Relaxed structures: BaB6

The amount of Cl in BaB6 was varied, by putting it in place of one B atom in cells of 56, 28 and 14 atoms. In each cell the atoms and the lattice relaxed.

BaB6 (Pm-3m), relaxed in GAM (VASP):
{"group": "Pm-3m", "cell": {"a": 4.276}, "sites": [["B", "6f", 0.2056, 0.5, 0.5], ["Ba", "1a", 0, 0, 0]]}

BaB6 (Pm-3m), relaxed in WC (Quantum ESPRESSO):
{"group": "Pm-3m", "cell": {"a": 4.242}, "sites": [["B", "6f", 0.2047, 0.5, 0.5], ["Ba", "1a", 0, 0, 0]]}

BaB6 (Pm-3m), relaxed in HSE12 (our DFT code):
{"group": "Pm-3m", "cell": {"a": 4.251}, "sites": [["B", "6f", 0.2058, 0.5, 0.5], ["Ba", "1a", 0, 0, 0]]}

Cl substituting for B in BaB6 (Pm-3m), 2.08% Cl, spin-polarized, relaxed in PBEsol (our DFT code):
{"group": "P4mm", "cell": {"a": 8.498, "c": 8.608}, "sites": [["B", "1a", 0, 0, 0.3988], ["B", "1a", 0, 0, 0.5956], ["B", "1a", 0, 0, 0.855], ["B", "1b", 0.5, 0.5, 0.1036], ["B", "1b", 0.5, 0.5, 0.3975], ["B", "1b", 0.5, 0.5, 0.6042], ["B", "1b", 0.5, 0.5, 0.8983], ["B", "2c", 0, 0.5, 0.1038], ["B", "2c", 0, 0.5, 0.3996], ["B", "2c", 0, 0.5, 0.6026], ["B", "2c", 0, 0.5, 0.8973], ["B", "4e", 0, 0.1523, 0.7328], ["B", "4e", 0, 0.1584, 0.2823], ["B", "4e", 0, 0.3531, 0.2549], ["B", "4e", 0, 0.3533, 0.7464], ["B", "4f", 0.148, 0.5, 0.7504], ["B", "4f", 0.1484, 0.5, 0.2513], ["B", "4f", 0.3522, 0.5, 0.7511], ["B", "4f", 0.3522, 0.5, 0.2507], ["Ba", "4d", 0.2535, 0.2535, 0.0006], ["Ba", "4d", 0.2551, 0.2551, 0.5002], ["Cl", "1a", 0, 0, 0.0585]]}

Cl substituting for B in BaB6 (Pm-3m), 2.08% Cl, spin-polarized, relaxed in r2SCAN (our DFT code):
{"group": "P4mm", "cell": {"a": 8.548, "c": 8.684}, "sites": [["B", "1a", 0, 0, 0.3979], ["B", "1a", 0, 0, 0.5949], ["B", "1a", 0, 0, 0.8513], ["B", "1b", 0.5, 0.5, 0.1046], ["B", "1b", 0.5, 0.5, 0.3968], ["B", "1b", 0.5, 0.5, 0.6053], ["B", "1b", 0.5, 0.5, 0.8977], ["B", "2c", 0, 0.5, 0.1053], ["B", "2c", 0, 0.5, 0.3995], ["B", "2c", 0, 0.5, 0.6035], ["B", "2c", 0, 0.5, 0.8967], ["B", "4e", 0, 0.1518, 0.7315], ["B", "4e", 0, 0.1582, 0.2825], ["B", "4e", 0, 0.3531, 0.2564], ["B", "4e", 0, 0.3536, 0.7459], ["B", "4f", 0.1475, 0.5, 0.7506], ["B", "4f", 0.1479, 0.5, 0.2517], ["B", "4f", 0.3526, 0.5, 0.7513], ["B", "4f", 0.3526, 0.5, 0.2509], ["Ba", "4d", 0.2528, 0.2528, 0.0012], ["Ba", "4d", 0.255, 0.255, 0.5001], ["Cl", "1a", 0, 0, 0.0532]]}

Cl substituting for B in BaB6 (Pm-3m), 4.17% Cl, relaxed in PBEsol (our DFT code):
{"group": "I4mm", "cell": {"a": 8.452, "c": 9.05}, "sites": [["B", "2a", 0, 0, 0.1522], ["B", "2a", 0, 0, 0.3343], ["B", "2a", 0, 0, 0.901], ["B", "4b", 0, 0.5, 0.1422], ["B", "4b", 0, 0.5, 0.3534], ["B", "8d", 0, 0.1499, 0.4646], ["B", "8d", 0, 0.1513, 0.0182], ["B", "8d", 0, 0.3499, 0.4933], ["B", "8d", 0, 0.3522, 0.003], ["Ba", "8c", 0.2497, 0.2497, 0.7483], ["Cl", "2a", 0, 0, 0.7118]]}

Cl substituting for B in BaB6 (Pm-3m), 4.17% Cl, relaxed in r2SCAN (our DFT code):
{"group": "I4mm", "cell": {"a": 8.498, "c": 9.178}, "sites": [["B", "2a", 0, 0, 0.1522], ["B", "2a", 0, 0, 0.3331], ["B", "2a", 0, 0, 0.9039], ["B", "4b", 0, 0.5, 0.1392], ["B", "4b", 0, 0.5, 0.3551], ["B", "8d", 0, 0.1485, 0.4646], ["B", "8d", 0, 0.1507, 0.0188], ["B", "8d", 0, 0.3498, 0.4915], ["B", "8d", 0, 0.3523, 0.0033], ["Ba", "8c", 0.2497, 0.2497, 0.7481], ["Cl", "2a", 0, 0, 0.717]]}

Cl substituting for B in BaB6 (Pm-3m), 8.33% Cl, relaxed in PBEsol (our DFT code):
{"group": "I4mm", "cell": {"a": 5.909, "c": 9.718}, "sites": [["B", "2a", 0, 0, 0.1058], ["B", "2a", 0, 0, 0.349], ["B", "2a", 0, 0, 0.9182], ["B", "8c", 0.1484, 0.1484, 0.7851], ["B", "8c", 0.1559, 0.1559, 0.2391], ["Ba", "4b", 0, 0.5, 0], ["Cl", "2a", 0, 0, 0.5301]]}

Cl substituting for B in BaB6 (Pm-3m), 8.33% Cl, relaxed in GAM (VASP):
{"group": "I4mm", "cell": {"a": 5.962, "c": 9.877}, "sites": [["B", "2a", 0, 0, 0.1081], ["B", "2a", 0, 0, 0.348], ["B", "2a", 0, 0, 0.9194], ["B", "8c", 0.1473, 0.1473, 0.7848], ["B", "8c", 0.155, 0.155, 0.2394], ["Ba", "4b", 0, 0.5, 0.0008], ["Cl", "2a", 0, 0, 0.526]]}

Cl substituting for B in BaB6 (Pm-3m), 8.33% Cl, relaxed in WC (Quantum ESPRESSO):
{"group": "I4mm", "cell": {"a": 5.913, "c": 9.729}, "sites": [["B", "2a", 0, 0, 0.106], ["B", "2a", 0, 0, 0.3486], ["B", "2a", 0, 0, 0.9179], ["B", "8c", 0.1484, 0.1484, 0.7849], ["B", "8c", 0.1559, 0.1559, 0.2393], ["Ba", "4b", 0, 0.5, 0.0005], ["Cl", "2a", 0, 0, 0.5297]]}

Cl substituting for B in BaB6 (Pm-3m), 8.33% Cl, relaxed in r2SCAN (our DFT code):
{"group": "I4mm", "cell": {"a": 5.947, "c": 9.839}, "sites": [["B", "2a", 0, 0, 0.1074], ["B", "2a", 0, 0, 0.3471], ["B", "2a", 0, 0, 0.9176], ["B", "8c", 0.1479, 0.1479, 0.7847], ["B", "8c", 0.1558, 0.1558, 0.24], ["Ba", "4b", 0, 0.5, 0.0012], ["Cl", "2a", 0, 0, 0.5267]]}

Cl substituting for B in BaB6 (Pm-3m), 8.33% Cl, relaxed in HSE06 (our DFT code):
{"group": "I4mm", "cell": {"a": 5.931, "c": 9.79}, "sites": [["B", "2a", 0, 0, 0.107], ["B", "2a", 0, 0, 0.3479], ["B", "2a", 0, 0, 0.9177], ["B", "8c", 0.1481, 0.1481, 0.7848], ["B", "8c", 0.1556, 0.1556, 0.2399], ["Ba", "4b", 0, 0.5, 0.0005], ["Cl", "2a", 0, 0, 0.5276]]}
